Relaxed structures from a DFT study of Be on Hf's site in HfO2 (P21/c)

They can include metastable forms and reference structures, such as a clean host or a free molecule. Learned potentials proposed many of the starting structures, and made any amorphous part.

A periodic cell (BeHf47O96), relaxed in r2SCAN:
144
Lattice="-4.249 10.3634 -5.2171 -4.249 -10.3634 -5.2171 -6.8419 0 10.4537" pbc="T T T"
Be -7.427 -0.558 -8.915
O -8.61 -1.285 -7.744
O -6.732 1.083 -7.292
O -6.842 -4.247 -7.066
Hf -10.219 -0.172 -6.771
Hf -8.043 -2.777 -6.316
Hf -8.115 2.403 -6.329
O -6.371 -1.62 -5.951
O -6.369 3.513 -5.99
O -4.528 -8.969 -5.477
O -4.5 1.231 -5.371
O -4.5 -3.924 -5.343
O -4.493 6.435 -5.341
O -9.621 1.248 -5.242
O -9.117 -1.255 -5.114
O -7.231 1.588 -4.568
O -7.268 -3.485 -4.447
O -7.266 6.885 -4.423
Hf -5.593 2.784 -4.159
Hf -5.514 -7.633 -4.109
Hf -10.685 -2.365 -4.146
Hf -5.58 -2.364 -4.123
Hf -5.54 8.038 -4.123
Hf -8.439 -4.975 -3.708
Hf -3.368 -4.973 -3.702
Hf -8.474 0.205 -3.69
Hf -3.35 0.203 -3.696
Hf -8.46 5.4 -3.693
Hf -3.373 5.399 -3.709
O -6.743 -6.086 -3.398
O -11.877 -0.874 -3.384
O -6.775 -0.915 -3.36
O -6.792 4.241 -3.384
O -10.022 -3.857 -2.741
O -4.911 -3.835 -2.726
O -10.041 1.321 -2.683
O -4.918 1.326 -2.743
O -4.926 6.533 -2.731
O -5.168 -8.869 -2.518
O -4.403 -6.454 -2.495
O -9.561 -1.336 -2.49
O -4.43 -1.327 -2.484
O -9.579 3.834 -2.46
O -4.45 3.857 -2.495
O -7.704 -4.29 -1.826
O -2.577 -4.272 -1.84
O -7.689 0.921 -1.849
O -2.598 0.889 -1.828
O -7.714 6.061 -1.825
O -12.887 0.873 -1.724
Hf -6.016 -5.407 -1.535
Hf -11.152 -0.217 -1.503
Hf -5.996 -0.221 -1.518
Hf -6.006 4.955 -1.522
Hf -8.897 -2.808 -1.097
Hf -3.758 -2.807 -1.076
Hf -8.897 2.355 -1.08
Hf -3.77 2.378 -1.087
Hf -8.886 7.551 -1.084
O -7.208 -6.881 -0.758
O -12.299 -1.728 -0.783
O -7.196 -1.698 -0.775
O -2.043 -1.686 -0.779
O -7.214 3.484 -0.778
O -2.11 3.518 -0.788
O -7.186 8.651 -0.794
O -12.375 3.362 -0.653
O -10.445 -3.938 -0.134
O -5.335 -3.93 -0.12
O -10.504 1.255 -0.082
O -5.351 1.26 -0.123
O -10.456 6.415 -0.112
O -5.343 6.444 -0.131
O -4.884 -6.462 0.125
O -10.001 -6.441 0.121
O -9.986 -1.264 0.123
O -4.865 -1.261 0.123
O -4.885 3.923 0.116
O -10.021 3.905 0.162
O -8.172 -8.655 0.829
O -8.138 -3.498 0.798
O -8.155 1.69 0.789
O -3.03 1.698 0.788
O -8.142 6.895 0.798
Hf -6.456 -7.578 1.113
Hf -11.557 -2.412 1.083
Hf -6.429 -2.392 1.089
Hf -6.436 2.803 1.085
Hf -11.469 2.835 1.155
Hf -9.331 -4.968 1.518
Hf -9.315 0.191 1.523
Hf -4.211 0.217 1.529
Hf -9.315 5.428 1.54
O -13.844 1.133 1.688
O -7.62 -0.905 1.819
O -2.503 -0.878 1.825
O -7.629 4.29 1.813
O -7.669 -6.119 1.887
O -12.804 -1.095 1.92
O -12.765 4.22 1.854
O -10.879 -3.86 2.49
O -5.805 -3.888 2.498
O -10.894 1.316 2.481
O -5.798 1.319 2.477
O -10.898 6.511 2.5
O -10.46 -6.519 2.71
O -5.312 -1.363 2.727
O -10.417 -1.338 2.739
O -10.419 3.836 2.737
O -5.304 3.835 2.725
O -10.425 9.037 2.753
O -8.595 -4.347 3.434
O -3.521 0.84 3.438
O -8.585 0.86 3.409
O -8.571 6.072 3.392
Hf -12.032 -5.388 3.715
Hf -6.902 -5.435 3.729
Hf -11.97 -0.271 3.662
Hf -6.865 -0.231 3.696
Hf -12.006 4.954 3.722
Hf -6.864 4.962 3.683
Hf -9.886 -7.951 4.031
Hf -9.769 2.343 4.144
Hf -4.652 2.361 4.136
Hf -9.758 -2.829 4.153
Hf -9.773 7.558 4.15
O -8.051 -1.728 4.429
O -8.071 3.472 4.414
O -6.222 1.25 5.081
O -10.824 -6.44 5.339
O -10.843 -1.282 5.343
O -10.868 3.903 5.345
O -5.744 -1.266 5.353
O -10.776 9.124 5.408
O -9.002 -3.497 6.018
O -9.026 1.699 6.007
O -8.99 6.821 5.975
Hf -7.314 -2.373 6.326
Hf -7.331 2.815 6.274
Hf -5.091 0.202 6.745
O -8.513 4.286 7.047
O -8.483 -0.886 7.053
O -6.652 1.334 7.65
Hf -7.709 -0.185 8.964

A periodic cell (BeHf47O96, charge +2), relaxed in r2SCAN:
144
Lattice="-4.249 10.3634 -5.2171 -4.249 -10.3634 -5.2171 -6.8419 0 10.4537" pbc="T T T"
Be -8.36 -0.106 -8.826
O -9.132 1.21 -8.016
O -8.71 -1.311 -7.718
O -6.684 0.962 -7.216
O -6.862 -4.295 -7.025
Hf -10.298 -0.221 -6.738
Hf -8.047 -2.787 -6.329
Hf -8.107 2.403 -6.342
O -6.319 -1.632 -6.113
O -6.35 3.456 -6.038
O -4.563 -8.966 -5.466
O -4.5 -3.909 -5.363
O -9.616 1.266 -5.364
O -4.453 1.264 -5.313
O -4.461 6.472 -5.323
O -9.133 -1.255 -5.11
O -4.151 9.278 -4.968
O -7.222 1.583 -4.596
O -7.28 -3.44 -4.454
O -7.313 6.862 -4.433
Hf -5.557 -7.613 -4.166
Hf -5.597 2.814 -4.15
Hf -10.691 -2.378 -4.128
Hf -5.573 -2.387 -4.144
Hf -5.625 7.982 -4.133
Hf -8.449 -4.967 -3.722
Hf -3.353 -4.981 -3.705
Hf -8.459 0.198 -3.718
Hf -3.324 0.23 -3.656
Hf -8.494 5.386 -3.691
Hf -3.365 5.408 -3.679
O -6.753 -6.065 -3.43
O -6.754 -0.899 -3.422
O -6.797 4.256 -3.402
O -11.899 -0.921 -3.342
O -10.028 -3.853 -2.729
O -4.923 -3.853 -2.75
O -10.029 1.314 -2.739
O -4.933 1.347 -2.734
O -4.935 6.523 -2.724
O -4.462 -6.551 -2.52
O -9.551 -1.333 -2.501
O -4.443 -1.337 -2.508
O -9.564 3.827 -2.481
O -4.448 3.872 -2.505
O -7.695 0.903 -1.861
O -7.71 -4.299 -1.838
O -2.621 -4.322 -1.816
O -12.834 0.903 -1.791
O -2.632 0.877 -1.803
O -7.732 6.061 -1.82
Hf -6.03 -5.41 -1.549
Hf -11.127 -0.199 -1.514
Hf -5.995 -0.212 -1.538
Hf -6.02 4.971 -1.525
Hf -8.856 -2.792 -1.12
Hf -3.801 -2.817 -1.092
Hf -8.879 2.365 -1.099
Hf -3.805 2.391 -1.086
Hf -8.92 7.542 -1.078
O -7.206 -6.884 -0.783
O -7.181 -1.708 -0.803
O -2.09 -1.737 -0.815
O -7.196 3.474 -0.787
O -2.102 3.49 -0.811
O -7.22 8.657 -0.775
O -12.333 3.408 -0.674
O -12.356 -1.586 -0.615
O -10.47 -3.92 -0.129
O -5.379 -3.949 -0.121
O -10.458 1.262 -0.105
O -5.371 1.26 -0.121
O -10.48 6.428 -0.093
O -5.35 6.447 -0.129
O -4.86 -6.48 0.096
O -9.982 -6.424 0.114
O -9.952 -1.273 0.099
O -4.883 -1.267 0.117
O -9.963 3.936 0.143
O -4.885 3.928 0.11
O -8.153 -8.68 0.791
O -8.162 -3.493 0.792
O -8.155 1.704 0.802
O -3.051 1.704 0.788
O -8.153 6.893 0.804
O -13.284 -3.342 0.917
Hf -11.43 -2.547 0.991
O -13.225 1.631 0.976
Hf -6.451 -7.586 1.084
Hf -6.443 -2.392 1.093
Hf -6.441 2.813 1.086
Hf -11.445 2.855 1.148
Hf -9.284 -5.014 1.541
Hf -9.318 0.22 1.502
Hf -4.243 0.219 1.515
Hf -9.332 5.444 1.554
O -7.66 -0.913 1.825
O -2.552 -0.9 1.825
O -13.524 0.516 1.814
O -12.717 4.292 1.842
O -7.637 4.314 1.83
O -7.632 -6.123 1.873
O -10.845 -3.898 2.493
O -5.815 -3.876 2.505
O -10.901 1.325 2.513
O -5.816 1.324 2.489
O -10.909 6.529 2.522
O -10.685 -1.341 2.623
O -10.43 -6.549 2.731
O -5.335 -1.347 2.737
O -5.307 3.844 2.713
O -10.393 3.862 2.753
O -10.428 9.042 2.809
O -8.579 -4.352 3.443
O -8.631 0.835 3.424
O -3.487 0.889 3.394
O -8.572 6.137 3.46
Hf -12.008 -5.406 3.71
Hf -6.878 -5.443 3.744
Hf -6.885 -0.228 3.709
Hf -12.001 4.975 3.718
Hf -6.867 4.959 3.665
Hf -11.85 -0.189 3.841
Hf -9.835 -8 4.102
Hf -9.751 -2.858 4.144
Hf -4.664 2.367 4.127
Hf -9.732 2.394 4.159
Hf -9.776 7.611 4.198
O -8.087 -1.724 4.42
O -8.039 3.468 4.411
O -6.228 1.258 5.092
O -10.841 -6.423 5.342
O -10.818 -1.251 5.337
O -10.879 3.934 5.35
O -5.772 -1.267 5.366
O -9.03 -3.482 6.011
O -9.012 1.738 6.04
Hf -7.322 -2.371 6.337
Hf -7.296 2.81 6.305
Hf -5.09 0.208 6.758
O -8.472 4.344 7.012
O -8.478 -0.872 7.052
O -6.645 1.321 7.681
Hf -7.746 -0.188 8.978

A periodic cell (BeHf47O96, charge +1, atomic moments summing to 0.9 μB), relaxed in r2SCAN:
144
Lattice="-4.249 10.3634 -5.2171 -4.249 -10.3634 -5.2171 -6.8419 0 10.4537" pbc="T T T"
Be -7.51 -0.743 -8.842
O -7.29 0.986 -8.532
O -8.616 -1.343 -7.723
O -6.795 1.036 -7.2
O -6.852 -4.268 -7.053
Hf -10.232 -0.212 -6.751
Hf -8.045 -2.812 -6.289
Hf -8.14 2.457 -6.258
O -6.358 -1.652 -5.964
O -6.374 3.501 -5.981
O -4.487 -8.972 -5.456
O -4.515 1.222 -5.374
O -4.499 -3.929 -5.335
O -9.635 1.254 -5.269
O -4.498 6.414 -5.333
O -9.124 -1.26 -5.103
O -7.255 1.614 -4.523
O -7.274 -3.49 -4.427
O -7.28 6.871 -4.424
Hf -5.535 -7.597 -4.141
Hf -10.688 -2.364 -4.123
Hf -5.581 -2.375 -4.117
Hf -5.592 2.783 -4.142
Hf -5.571 7.997 -4.122
Hf -8.46 -4.98 -3.698
Hf -3.361 -4.98 -3.695
Hf -8.476 0.196 -3.683
Hf -3.346 0.198 -3.686
Hf -8.469 5.399 -3.674
Hf -3.378 5.387 -3.703
O -6.752 -6.081 -3.401
O -11.881 -0.869 -3.374
O -6.772 -0.912 -3.367
O -6.794 4.245 -3.379
O -10.031 -3.854 -2.724
O -4.911 -3.845 -2.721
O -10.039 1.319 -2.691
O -4.916 1.32 -2.736
O -4.937 6.506 -2.72
O -5.078 -8.915 -2.565
O -4.426 -6.467 -2.491
O -9.564 -1.336 -2.481
O -4.432 -1.336 -2.485
O -9.585 3.833 -2.461
O -4.452 3.844 -2.498
O -7.718 -4.295 -1.816
O -2.581 -4.292 -1.834
O -7.695 0.901 -1.834
O -2.593 0.884 -1.819
O -7.722 6.061 -1.809
O -12.883 0.88 -1.717
Hf -6.032 -5.394 -1.532
Hf -11.154 -0.212 -1.499
Hf -5.996 -0.227 -1.514
Hf -6.009 4.953 -1.519
Hf -8.901 -2.804 -1.085
Hf -3.768 -2.815 -1.078
Hf -8.881 2.355 -1.091
Hf -3.779 2.371 -1.086
Hf -8.899 7.554 -1.075
O -7.202 -6.885 -0.757
O -12.305 -1.726 -0.776
O -7.193 -1.706 -0.775
O -2.05 -1.704 -0.78
O -7.2 3.47 -0.781
O -2.1 3.508 -0.79
O -7.189 8.654 -0.783
O -12.36 3.367 -0.64
O -10.457 -3.929 -0.118
O -5.347 -3.934 -0.112
O -10.494 1.275 -0.088
O -5.347 1.254 -0.115
O -10.461 6.426 -0.102
O -5.353 6.437 -0.111
O -4.889 -6.458 0.141
O -10.001 -6.438 0.118
O -9.993 -1.254 0.129
O -4.862 -1.267 0.126
O -9.975 3.938 0.149
O -4.88 3.918 0.118
O -8.183 -8.656 0.832
O -8.144 -3.492 0.807
O -8.163 1.706 0.802
O -3.018 1.69 0.786
O -8.147 6.914 0.811
Hf -6.477 -7.581 1.124
Hf -11.56 -2.405 1.084
Hf -6.434 -2.389 1.092
Hf -6.435 2.802 1.092
Hf -11.384 2.884 1.137
Hf -9.338 -4.964 1.519
Hf -9.317 0.2 1.524
Hf -4.206 0.213 1.531
Hf -9.297 5.447 1.553
O -7.624 -0.895 1.819
O -2.499 -0.893 1.837
O -7.615 4.306 1.814
O -7.674 -6.116 1.889
O -12.807 -1.033 1.905
O -12.764 4.181 1.863
O -10.888 -3.857 2.498
O -5.812 -3.883 2.51
O -10.933 1.328 2.473
O -5.785 1.318 2.487
O -10.901 6.511 2.511
O -10.46 -6.512 2.703
O -5.313 -1.356 2.737
O -10.425 -1.339 2.742
O -5.303 3.835 2.729
O -10.392 3.853 2.74
O -10.428 9.04 2.772
O -8.599 -4.348 3.436
O -8.607 0.854 3.413
O -3.477 0.865 3.426
O -8.571 6.073 3.413
Hf -12.025 -5.382 3.709
Hf -6.9 -5.421 3.725
Hf -11.943 -0.295 3.693
Hf -6.875 -0.23 3.702
Hf -12.004 4.946 3.723
Hf -6.864 4.962 3.693
Hf -9.878 -7.941 4.015
Hf -4.653 2.363 4.137
Hf -9.754 -2.837 4.16
Hf -9.773 2.346 4.15
Hf -9.78 7.555 4.162
O -8.056 -1.728 4.436
O -8.072 3.465 4.413
O -6.227 1.25 5.082
O -10.819 -6.44 5.336
O -10.841 -1.284 5.344
O -10.872 3.892 5.343
O -5.75 -1.264 5.363
O -10.798 9.086 5.434
O -9 -3.507 6.025
O -9.036 1.701 6.01
O -9.008 6.847 6.008
Hf -7.316 -2.374 6.336
Hf -7.333 2.813 6.273
Hf -5.1 0.199 6.753
O -8.513 4.289 7.042
O -8.483 -0.886 7.064
O -6.657 1.336 7.656
Hf -7.712 -0.188 8.983

A periodic cell (BeHf47O96, charge +1, atomic moments summing to 0.9 μB), relaxed in r2SCAN:
144
Lattice="-4.249 10.3634 -5.2171 -4.249 -10.3634 -5.2171 -6.8419 0 10.4537" pbc="T T T"
Be -7.938 0.194 -8.03
O -9.117 1.297 -7.91
O -8.627 -1.241 -7.706
O -6.875 -4.318 -7.019
O -6.926 0.756 -6.865
Hf -10.303 -0.211 -6.72
Hf -8.037 -2.783 -6.323
Hf -8.06 2.404 -6.263
O -6.282 -1.736 -6.106
O -6.318 3.448 -6.01
O -4.569 -8.979 -5.494
O -4.504 -3.927 -5.356
O -9.623 1.261 -5.313
O -4.491 1.265 -5.282
O -4.469 6.402 -5.326
O -9.132 -1.255 -5.109
O -7.291 -3.443 -4.431
O -7.316 1.755 -4.368
O -7.285 6.895 -4.432
Hf -5.522 -7.633 -4.154
Hf -5.563 8.059 -4.162
Hf -10.681 -2.379 -4.129
Hf -5.575 -2.385 -4.148
Hf -5.589 2.833 -4.1
Hf -8.438 -4.98 -3.712
Hf -3.36 -4.987 -3.697
Hf -8.469 0.212 -3.694
Hf -3.336 0.221 -3.653
Hf -8.47 5.421 -3.693
Hf -3.369 5.42 -3.689
O -6.74 -0.855 -3.452
O -6.738 -6.081 -3.423
O -11.875 -0.894 -3.376
O -6.754 4.335 -3.404
O -10.025 -3.857 -2.726
O -4.918 -3.855 -2.748
O -10.04 1.326 -2.707
O -4.934 1.356 -2.707
O -4.919 6.584 -2.721
O -4.435 -6.532 -2.49
O -9.55 -1.338 -2.504
O -4.455 -1.335 -2.509
O -9.563 3.839 -2.472
O -4.442 3.884 -2.495
O -7.708 -4.313 -1.833
O -2.598 -4.305 -1.824
O -12.845 0.89 -1.792
O -7.732 0.852 -1.792
O -2.622 0.886 -1.817
O -7.732 6.072 -1.806
Hf -6.012 -5.415 -1.542
Hf -11.13 -0.204 -1.523
Hf -5.997 -0.21 -1.531
Hf -6.016 4.989 -1.518
Hf -8.861 -2.802 -1.122
Hf -3.79 -2.811 -1.082
Hf -8.885 2.365 -1.089
Hf -3.786 2.385 -1.077
Hf -8.922 7.556 -1.084
O -7.199 -6.88 -0.775
O -7.172 -1.73 -0.825
O -2.17 -1.65 -0.788
O -7.186 3.463 -0.806
O -2.093 3.489 -0.804
O -7.218 8.664 -0.777
O -12.328 -1.644 -0.697
O -10.473 -3.919 -0.125
O -5.368 -3.932 -0.117
O -10.483 1.259 -0.086
O -5.361 1.259 -0.112
O -10.476 6.435 -0.102
O -5.353 6.446 -0.121
O -9.988 -6.422 0.113
O -4.871 -6.446 0.123
O -9.952 -1.268 0.092
O -4.897 -1.254 0.119
O -9.971 3.939 0.142
O -4.883 3.926 0.114
O -8.153 -8.661 0.795
O -8.159 -3.496 0.782
O -8.179 1.72 0.821
O -3.033 1.701 0.794
O -8.157 6.91 0.805
O -13.293 -3.339 0.905
O -13.239 1.592 0.889
Hf -11.456 -2.526 0.982
Hf -6.442 -7.571 1.097
Hf -6.447 -2.385 1.084
Hf -6.441 2.806 1.083
Hf -11.448 2.863 1.127
O -13.429 0.334 1.345
Hf -9.295 -4.999 1.542
Hf -9.359 0.218 1.517
Hf -4.229 0.217 1.515
Hf -9.322 5.449 1.559
O -7.681 -0.908 1.809
O -2.524 -0.883 1.847
O -12.748 4.241 1.849
O -7.624 4.319 1.807
O -7.64 -6.111 1.872
O -10.853 -3.875 2.49
O -5.809 -3.859 2.5
O -5.812 1.321 2.481
O -10.962 1.354 2.539
O -10.922 6.529 2.511
O -10.757 -1.301 2.599
O -10.44 -6.542 2.725
O -5.338 -1.339 2.718
O -5.307 3.836 2.712
O -10.395 3.866 2.743
O -10.399 9.038 2.69
O -8.585 -4.326 3.431
O -8.657 0.831 3.42
O -3.486 0.895 3.402
O -8.577 6.088 3.446
Hf -12.018 -5.406 3.708
Hf -6.886 -5.43 3.732
Hf -6.896 -0.22 3.687
Hf -11.988 4.964 3.724
Hf -6.878 4.959 3.662
Hf -11.968 -0.132 3.844
Hf -9.845 -8.001 4.078
Hf -9.788 -2.835 4.144
Hf -4.66 2.378 4.132
Hf -9.758 2.392 4.166
Hf -9.817 7.628 4.17
O -8.103 -1.716 4.405
O -8.04 3.445 4.394
O -8.088 -6.933 4.522
O -6.227 1.262 5.076
O -10.95 9.026 5.212
O -10.833 -6.44 5.347
O -5.776 -1.255 5.315
O -10.839 -1.244 5.33
O -10.849 3.911 5.357
O -9.033 -3.492 5.995
O -9.016 1.724 6.03
Hf -7.322 -2.371 6.305
Hf -7.305 2.812 6.292
Hf -5.087 0.204 6.73
O -8.494 -0.894 7.049
O -8.472 4.349 6.999
O -6.637 1.323 7.655
Hf -7.717 -0.209 8.953

A periodic cell (BeHf23O48, charge +1, atomic moments summing to 0.9 μB), relaxed in r2SCAN:
72
Lattice="5.9776 -5.1817 -5.2301 5.9776 5.1817 -5.2301 3.3847 0 10.4407" pbc="T T T"
Be 12.243 -0.124 -8.83
O 8.5 0.92 -7.005
Hf 10.188 -0.262 -6.778
Hf 7.307 2.415 -6.269
O 8.999 -1.757 -5.949
O 10.855 1.254 -5.391
O 6.234 -1.248 -5.119
O 11.377 -1.25 -5.14
O 6.112 4.048 -5.008
O 8.119 -3.585 -4.335
O 8.051 1.81 -4.321
Hf 9.903 2.643 -4.247
Hf 9.898 -2.34 -4.13
Hf 6.894 0.19 -3.7
Hf 12.076 0.193 -3.703
O 8.618 -0.908 -3.43
O 5.365 -4.015 -2.836
O 10.461 1.278 -2.753
O 5.33 1.294 -2.734
O 5.813 -1.406 -2.534
O 10.96 -1.351 -2.521
O 5.802 3.822 -2.522
O 7.62 0.798 -1.792
O 2.534 0.883 -1.794
O 12.742 0.859 -1.819
O 7.644 -4.405 -1.557
Hf 4.245 -0.23 -1.535
Hf 9.359 -0.24 -1.535
Hf 14.481 -0.191 -1.496
Hf 6.493 -2.842 -1.153
Hf 6.491 2.358 -1.126
O 8.23 3.398 -0.91
O 8.208 -1.771 -0.841
O 3.012 -1.633 -0.657
O 9.992 1.248 -0.132
O 4.891 1.253 -0.113
O 5.413 -1.278 0.062
O 10.485 -1.256 0.111
O 7.152 -3.409 0.83
O 7.182 1.742 0.796
O 12.307 1.679 0.757
Hf 8.902 -2.374 1.076
Hf 8.919 2.785 1.071
Hf 6.011 0.214 1.489
Hf 11.117 0.221 1.524
O 1.956 0.344 1.482
O 7.715 -0.868 1.793
O 7.792 4.323 1.774
O 12.785 -0.937 1.85
O 9.594 -3.86 2.442
O 4.418 1.33 2.506
O 9.556 1.332 2.484
O 4.655 -1.327 2.587
O 10.015 -1.34 2.719
O 10.061 3.84 2.77
O 6.726 0.847 3.387
Hf 8.455 -0.213 3.698
Hf 3.391 -0.137 3.809
Hf 5.577 -2.829 4.134
Hf 10.64 -2.817 4.066
Hf 5.613 2.373 4.146
O 7.241 -1.685 4.411
O 7.306 3.445 4.403
O 9.071 -3.786 4.947
O 4.045 1.257 5.137
O 9.16 1.275 5.101
O 4.514 -1.257 5.339
O 6.358 1.667 6.002
Hf 8.093 -2.461 6.278
Hf 8.041 2.789 6.304
Hf 5.197 0.186 6.772
O 6.869 -0.952 7.08

A periodic cell (BeHf23O48, charge +2), relaxed in HSE06:
72
Lattice="5.9776 -5.1817 -5.2301 5.9776 5.1817 -5.2301 3.3847 0 10.4407" pbc="T T T"
Be 12.11 -0.122 -8.83
O 8.492 0.938 -7.002
Hf 10.144 -0.277 -6.745
Hf 7.321 2.426 -6.255
O 8.981 -1.773 -5.912
O 10.855 1.253 -5.388
O 11.358 -1.269 -5.132
O 6.221 -1.235 -5.119
O 6.103 4.103 -4.956
O 8.047 1.818 -4.314
O 8.076 -3.555 -4.248
Hf 9.894 2.622 -4.235
Hf 9.876 -2.36 -4.099
Hf 6.897 0.199 -3.698
Hf 12.084 0.158 -3.719
O 8.63 -0.876 -3.428
O 5.356 -4.008 -2.798
O 10.493 1.264 -2.751
O 5.33 1.31 -2.721
O 5.801 -1.374 -2.542
O 10.952 -1.364 -2.513
O 5.78 3.859 -2.503
O 7.825 -4.257 -2.087
O 12.806 0.928 -1.906
O 7.633 0.837 -1.8
O 2.536 0.906 -1.799
Hf 4.226 -0.217 -1.52
Hf 9.347 -0.238 -1.539
Hf 14.488 -0.187 -1.486
Hf 6.434 -2.801 -1.187
Hf 6.477 2.369 -1.128
O 8.174 -1.777 -0.861
O 8.179 3.527 -0.899
O 2.99 -1.576 -0.582
O 4.904 1.244 -0.107
O 9.999 1.251 -0.138
O 5.434 -1.328 0.052
O 10.455 -1.276 0.11
O 7.282 -3.644 0.568
O 12.333 1.624 0.732
O 7.219 1.709 0.755
Hf 8.897 -2.41 1.044
Hf 8.927 2.772 1.092
Hf 6.044 0.212 1.474
Hf 11.106 0.202 1.527
O 7.673 -0.976 1.818
O 1.816 0.521 1.777
O 7.766 4.25 1.828
O 12.762 -0.961 1.887
O 9.594 -3.869 2.439
O 4.459 1.287 2.491
O 9.554 1.319 2.482
O 4.679 -1.349 2.603
O 10.009 -1.347 2.718
O 10.056 3.842 2.79
O 6.765 0.867 3.349
Hf 8.466 -0.221 3.702
Hf 3.51 -0.205 3.83
Hf 5.611 -2.86 4.139
Hf 10.627 -2.81 4.08
Hf 5.636 2.371 4.137
O 7.295 3.482 4.441
O 7.222 -1.651 4.461
O 9.066 -3.777 4.966
O 4.072 1.243 5.117
O 9.17 1.295 5.105
O 4.523 -1.279 5.353
O 6.377 1.641 5.984
Hf 8.079 -2.446 6.279
Hf 8.036 2.792 6.318
Hf 5.206 0.189 6.788
O 6.837 -0.987 7.131

A periodic cell (BeHf23O48, charge +1, net moment 1 μB), relaxed in HSE06:
72
Lattice="5.9776 -5.1817 -5.2301 5.9776 5.1817 -5.2301 3.3847 0 10.4407" pbc="T T T"
O 8.44 0.838 -7.031
Hf 10.207 -0.161 -6.794
Hf 7.307 2.392 -6.322
O 8.968 -1.811 -5.898
O 10.848 1.267 -5.281
O 6.261 -1.236 -5.152
O 11.367 -1.214 -5.147
O 6.292 3.928 -5.04
O 8.071 1.672 -4.467
Hf 9.952 -2.266 -4.151
Hf 9.75 2.778 -4.144
Hf 6.877 0.212 -3.734
Hf 12.057 0.266 -3.704
Be 6.985 4.426 -3.655
O 7.234 -4.191 -3.375
O 8.584 -0.967 -3.402
O 10.46 1.341 -2.722
O 5.323 1.352 -2.745
O 5.08 -3.715 -2.538
O 5.808 -1.27 -2.536
O 10.961 -1.294 -2.531
O 5.872 3.878 -2.537
O 7.723 -4.058 -2.157
O 7.676 0.937 -1.876
O 12.827 0.985 -1.9
O 2.471 0.905 -1.779
Hf 4.176 -0.182 -1.562
Hf 9.342 -0.197 -1.55
Hf 14.517 -0.156 -1.499
Hf 6.305 -2.698 -1.09
Hf 6.477 2.378 -1.134
O 3.054 -1.711 -0.791
O 8.098 -1.64 -0.818
O 8.121 3.581 -0.76
O 4.876 1.293 -0.143
O 10.005 1.279 -0.135
O 5.346 -1.245 0.094
O 10.462 -1.246 0.07
O 7.274 -3.574 0.576
O 7.207 1.717 0.747
O 12.354 1.672 0.75
Hf 8.884 -2.357 0.985
Hf 8.902 2.843 1.09
Hf 6.024 0.24 1.481
Hf 11.124 0.241 1.499
O 7.671 -0.926 1.81
O 2.526 -1.036 1.899
O 12.799 -0.928 1.875
O 7.73 4.295 1.862
O 9.579 -3.826 2.371
O 4.416 1.35 2.414
O 9.557 1.354 2.465
O 9.991 -1.301 2.65
O 4.925 -1.307 2.711
O 10.051 3.882 2.733
O 6.762 0.937 3.344
Hf 3.424 -0.268 3.656
Hf 8.44 -0.186 3.683
Hf 10.6 -2.718 3.962
Hf 5.615 -2.799 4.142
Hf 5.614 2.409 4.13
O 7.257 -1.627 4.459
O 7.308 3.557 4.461
O 9.146 -3.749 4.951
O 4.025 1.265 5.004
O 9.11 1.28 5.084
O 4.497 -1.253 5.326
O 6.335 1.723 5.986
Hf 8.101 -2.416 6.298
Hf 8.059 2.844 6.301
Hf 5.17 0.216 6.709
O 6.861 -0.879 7.033

A periodic cell (BeHf23O48), relaxed in HSE06:
72
Lattice="5.9776 -5.1817 -5.2301 5.9776 5.1817 -5.2301 3.3847 0 10.4407" pbc="T T T"
O 8.412 0.813 -7.017
Hf 10.203 -0.17 -6.781
Hf 7.308 2.388 -6.313
O 8.95 -1.833 -5.898
O 10.869 1.235 -5.281
O 11.319 -1.258 -5.118
O 6.261 -1.235 -5.147
O 6.303 3.976 -5.044
O 8.082 1.662 -4.476
Hf 4.737 -2.437 -4.133
Hf 9.865 -2.321 -4.126
Hf 9.76 2.784 -4.149
Hf 6.871 0.222 -3.727
Hf 12.033 0.244 -3.706
Be 7.042 4.652 -3.7
O 7.455 -4.04 -3.557
O 8.571 -0.946 -3.397
O 10.451 1.341 -2.723
O 5.321 1.375 -2.74
O 5.032 -3.71 -2.531
O 5.819 -1.275 -2.53
O 10.928 -1.316 -2.521
O 5.861 3.925 -2.529
O 7.742 -4.076 -2.124
O 7.665 0.95 -1.872
O 12.807 0.976 -1.897
O 2.471 0.883 -1.776
Hf 4.192 -0.207 -1.553
Hf 9.33 -0.195 -1.544
Hf 14.513 -0.162 -1.511
Hf 6.358 -2.779 -1.153
Hf 6.455 2.401 -1.127
O 3.053 -1.722 -0.797
O 8.105 -1.638 -0.81
O 8.093 3.598 -0.742
O 4.861 1.269 -0.139
O 9.994 1.283 -0.132
O 5.355 -1.266 0.087
O 10.466 -1.24 0.078
O 7.279 -3.592 0.589
O 7.204 1.708 0.741
O 12.341 1.676 0.755
Hf 8.881 -2.368 0.987
Hf 8.895 2.844 1.081
Hf 6.021 0.225 1.476
Hf 11.115 0.239 1.507
O 7.679 -0.929 1.816
O 2.518 -1.071 1.901
O 12.786 -0.929 1.878
O 7.712 4.278 1.872
O 9.581 -3.843 2.374
O 4.45 1.337 2.429
O 9.547 1.351 2.465
O 4.921 -1.303 2.71
O 9.993 -1.322 2.66
O 10.052 3.869 2.723
O 6.779 0.933 3.349
Hf 3.37 -0.234 3.626
Hf 8.448 -0.195 3.688
Hf 10.6 -2.743 3.981
Hf 5.604 -2.786 4.142
Hf 5.622 2.398 4.134
O 7.256 -1.632 4.458
O 7.312 3.561 4.47
O 9.119 -3.757 4.94
O 4.043 1.274 5.018
O 9.113 1.289 5.091
O 4.484 -1.246 5.321
O 6.355 1.728 5.997
Hf 8.085 2.879 6.312
Hf 5.185 0.217 6.704
O 6.871 -0.885 7.034
